Relaxed structures: CrMoN2

Biaxial strain was applied to CrMoN2 in the (100) plane. Positive strain is tensile. Indices refer to the conventional cell of the ordered crystal (Cm). On the hexagonal axes of the simpler crystal in which Cr and Mo aren't told apart, (100) is of the type {10-10}. The atoms and the rest of the lattice relaxed, so that the only stress is the imposed one.

CrMoN2 (Cm), -1.2% biaxial strain in the (100) plane, relaxed in PBEsol (VASP) (doubtful: the cells may differ in a second way, such as a distortion that only some of them made, so their differences needn't come from the stated change):
{"group": "Cm", "cell": {"a": 9.721, "b": 5.464, "c": 5.308, "beta": 90.27}, "sites": [["Cr", "2a", 0.0149, 0, 0.4854], ["Cr", "2a", 0.4898, 0.5, 0.9825], ["Cr", "4b", 0.2378, 0.2652, 0.4951], ["Mo", "2a", 0.01, 0.5, 0.4923], ["Mo", "2a", 0.4917, 0, 0.9923], ["Mo", "4b", 0.2578, 0.2439, 0.9921], ["N", "2a", 0.1654, 0, 0.2522], ["N", "2a", 0.1683, 0.5, 0.2387], ["N", "2a", 0.3299, 0, 0.7117], ["N", "2a", 0.3374, 0.5, 0.7238], ["N", "4b", 0.0839, 0.2413, 0.7445], ["N", "4b", 0.4169, 0.2617, 0.2558]]}

CrMoN2 (Cm), +1.2% biaxial strain in the (100) plane, relaxed in PBEsol (VASP) (doubtful: the cells may differ in a second way, such as a distortion that only some of them made, so their differences needn't come from the stated change):
{"group": "Cm", "cell": {"a": 9.518, "b": 5.597, "c": 5.437, "beta": 90.05}, "sites": [["Cr", "2a", 0.0033, 0, 0.0063], ["Cr", "2a", 0.4935, 0.5, 0.5027], ["Cr", "4b", 0.2472, 0.2742, 0.4855], ["Mo", "2a", 0.0107, 0.5, 0.4875], ["Mo", "2a", 0.4934, 0, 0.9875], ["Mo", "4b", 0.2529, 0.2372, 0.9871], ["N", "2a", 0.1633, 0, 0.7231], ["N", "2a", 0.1722, 0.5, 0.7416], ["N", "2a", 0.3297, 0, 0.2668], ["N", "2a", 0.3344, 0.5, 0.2459], ["N", "4b", 0.0823, 0.2424, 0.2434], ["N", "4b", 0.4173, 0.2591, 0.7304]]}

CrMoN2 (Cm), +2.4% biaxial strain in the (100) plane, relaxed in PBEsol (VASP) (doubtful: the cells may differ in a second way, such as a distortion that only some of them made, so their differences needn't come from the stated change):
{"group": "Cm", "cell": {"a": 9.449, "b": 5.663, "c": 5.501, "beta": 90.1}, "sites": [["Cr", "2a", 0.0031, 0, 0.0117], ["Cr", "2a", 0.4948, 0.5, 0.5072], ["Cr", "4b", 0.2473, 0.2757, 0.4844], ["Mo", "2a", 0.0101, 0.5, 0.4862], ["Mo", "2a", 0.494, 0, 0.9862], ["Mo", "4b", 0.2527, 0.2365, 0.9862], ["N", "2a", 0.1636, 0, 0.7254], ["N", "2a", 0.173, 0.5, 0.7406], ["N", "2a", 0.329, 0, 0.2647], ["N", "2a", 0.3336, 0.5, 0.2465], ["N", "4b", 0.0815, 0.2434, 0.243], ["N", "4b", 0.4178, 0.2583, 0.7292]]}

CrMoN2 (Cm), +2.4% biaxial strain in the (100) plane, other dimensions held, relaxed in PBEsol (VASP) (doubtful: the cells may differ in a second way, such as a distortion that only some of them made, so their differences needn't come from the stated change):
{"group": "Cm", "cell": {"a": 9.602, "b": 5.663, "c": 5.501, "beta": 90.16}, "sites": [["Cr", "2a", 0.0036, 0, 0.4895], ["Cr", "2a", 0.4998, 0.5, 0.9855], ["Cr", "4b", 0.2427, 0.2742, 0.5175], ["Mo", "2a", 0.0109, 0.5, 0.5133], ["Mo", "2a", 0.4924, 0, 0.0135], ["Mo", "4b", 0.2544, 0.2364, 0.0148], ["N", "2a", 0.1645, 0, 0.2748], ["N", "2a", 0.1714, 0.5, 0.2591], ["N", "2a", 0.3292, 0, 0.7342], ["N", "2a", 0.3338, 0.5, 0.7533], ["N", "4b", 0.082, 0.2438, 0.7586], ["N", "4b", 0.4182, 0.2594, 0.2705]]}
